Relaxed structures: CdZnO2

A uniaxial stress strained CdZnO2 along [0001]. Positive strain is tensile. Indices refer to the conventional cell of the ordered crystal (R3m). The atoms and the rest of the lattice relaxed, so that the only stress is the imposed one.

CdZnO2 (R3m), +1% uniaxial strain along [0001], relaxed in PBE (VASP):
{"group": "R3m", "cell": {"a": 3.415, "c": 17.4}, "sites": [["Cd", "3a", 0, 0, 0.4967], ["O", "3a", 0, 0, 0.3684], ["O", "3a", 0, 0, 0.8858], ["Zn", "3a", 0, 0, 0.9991]]}

CdZnO2 (R3m), +1% uniaxial strain along [0001], relaxed in PBEsol (Quantum ESPRESSO):
{"group": "R3m", "cell": {"a": 3.34, "c": 17.173}, "sites": [["Cd", "3a", 0, 0, 0.4959], ["O", "3a", 0, 0, 0.3685], ["O", "3a", 0, 0, 0.8864], ["Zn", "3a", 0, 0, 0.9992]]}

CdZnO2 (R3m), +2% uniaxial strain along [0001], relaxed in PBE (VASP):
{"group": "R3m", "cell": {"a": 3.403, "c": 17.572}, "sites": [["Cd", "3a", 0, 0, 0.5037], ["O", "3a", 0, 0, 0.1138], ["O", "3a", 0, 0, 0.6311], ["Zn", "3a", 0, 0, 0.0014]]}

CdZnO2 (R3m), +2% uniaxial strain along [0001], relaxed in PBEsol (Quantum ESPRESSO):
{"group": "R3m", "cell": {"a": 3.326, "c": 17.343}, "sites": [["Cd", "3a", 0, 0, 0.5045], ["O", "3a", 0, 0, 0.1132], ["O", "3a", 0, 0, 0.631], ["Zn", "3a", 0, 0, 0.0013]]}

CdZnO2 (R3m), +3% uniaxial strain along [0001], relaxed in PBE (VASP):
{"group": "R3m", "cell": {"a": 3.391, "c": 17.744}, "sites": [["Cd", "3a", 0, 0, 0.504], ["O", "3a", 0, 0, 0.1135], ["O", "3a", 0, 0, 0.6307], ["Zn", "3a", 0, 0, 0.0018]]}

CdZnO2 (R3m), +3% uniaxial strain along [0001], relaxed in PBEsol (Quantum ESPRESSO):
{"group": "R3m", "cell": {"a": 3.312, "c": 17.513}, "sites": [["Cd", "3a", 0, 0, 0.5049], ["O", "3a", 0, 0, 0.1128], ["O", "3a", 0, 0, 0.6305], ["Zn", "3a", 0, 0, 0.0018]]}

CdZnO2 (R3m), +3% uniaxial strain along [0001], other dimensions held, relaxed in PBE (VASP):
{"group": "R3m", "cell": {"a": 3.428, "c": 17.744}, "sites": [["Cd", "3a", 0, 0, 0.4966], ["O", "3a", 0, 0, 0.369], ["O", "3a", 0, 0, 0.886], ["Zn", "3a", 0, 0, 0.9984]]}

CdZnO2 (R3m), +3% uniaxial strain along [0001], other dimensions held, relaxed in PBEsol (Quantum ESPRESSO):
{"group": "R3m", "cell": {"a": 3.353, "c": 17.513}, "sites": [["Cd", "3a", 0, 0, 0.5042], ["O", "3a", 0, 0, 0.1133], ["O", "3a", 0, 0, 0.6308], ["Zn", "3a", 0, 0, 0.0016]]}
